Tb2Fe3Co9P7 (P-6)

The starting structure is that of Pr2Co12P7 (P-6), with Pr replaced by Tb, and the Co on one of its sites replaced by Fe.

Method
VASP relaxed the atoms and the lattice in PBE, with PBE PAW potentials (P, Fe_pv, Co, Tb_3), a 520 eV cutoff, Gaussian smearing of 0.1 eV and 4×4×7 k-points along the computed cell's own vectors. The spins are collinear and spin–orbit coupling is left out, so no moment has an orbital part. An atom's moment is the part within a sphere round it, so the atoms' moments needn't add up to the cell's.

Computing times, on virtual CPUs of a shared server
Method | k-points | Work | Runs | Total CPU time
PBE (VASP) | 4×4×7 | 1 cell of 21 atoms, relaxed | 4 | 6.2 h
A total includes any relaxation, mostly from another method's geometry, and further runs for band edges, spin states, other properties or references, whose cells and meshes can differ.

The 4f electrons of Tb are frozen in the core, as in Tb³⁺, so no computed moment includes theirs. By Hund's rules the free ion has 9 μB, from spin and orbit together, and a crystal's field can lower that. The PBE formation energy is against the pure elements, each relaxed by the same method, and has no fitted corrections. In a test on known compounds, such values lay typically 0.05 eV per atom from measured enthalpies, and over 0.18 in one case of ten. It doesn't show whether the crystal is stable against other compounds.

Structure
The crystal is hexagonal (P-6). Its 21-atom cell in extended XYZ format, in Å:
21
Lattice="9.0139 0 0 -4.5069 7.8062 0 0 0 3.5794" pbc="T T T"
P 3.699 0.544 0
P 6.693 2.931 0
P 3.129 4.331 0
P 0 5.204 1.79
P 2.32 7.516 1.79
P -3.162 6.058 1.79
P 0.842 2.039 1.79
Fe 6.004 0.786 0
Fe 5.331 4.807 0
Fe 2.185 2.213 0
Co 3.628 5.684 1.79
Co 2.278 0.3 1.79
Co 7.615 1.823 1.79
Co 0.145 7.325 1.79
Co -1.909 4.27 1.79
Co 1.764 4.018 1.79
Co 1.651 6.013 0
Co -1.526 6.23 0
Co -0.125 3.369 0
Tb 4.507 2.602 1.79
Tb 0 0 0

Spin moments in μB, without the 4f electrons of Tb, in the same order of atoms:
PBE: 0.00 0.00 0.00 −0.01 0.01 0.01 0.01 −0.02 −0.02 −0.02 0.21 0.21 0.21 0.18 0.18 0.18 0.49 0.49 0.49 −0.03 −0.01

Results
Property | Method and value
Net spin moment of the 21-atom cell, without the 4f electrons of Tb | PBE gives 2.42 μB
Formation energy | PBE gives −0.780 eV/atom
Volume | PBE gives 11.99 Å³ per atom

In PBE the state given has parallel spins, and no gap or one of under 0.1 eV. Its spins started with sizes of 3 μB on Fe and 2.5 μB on Co. The crystal was first relaxed from a start with parallel spins, and one other pattern of signs was then tried at that geometry. That ended with much the same moments as the first. An order that wasn't tried may lie lower. The relaxation kept the symmetry of the atoms and their starting spins. Any distortions of under 0.02 Å were then averaged out.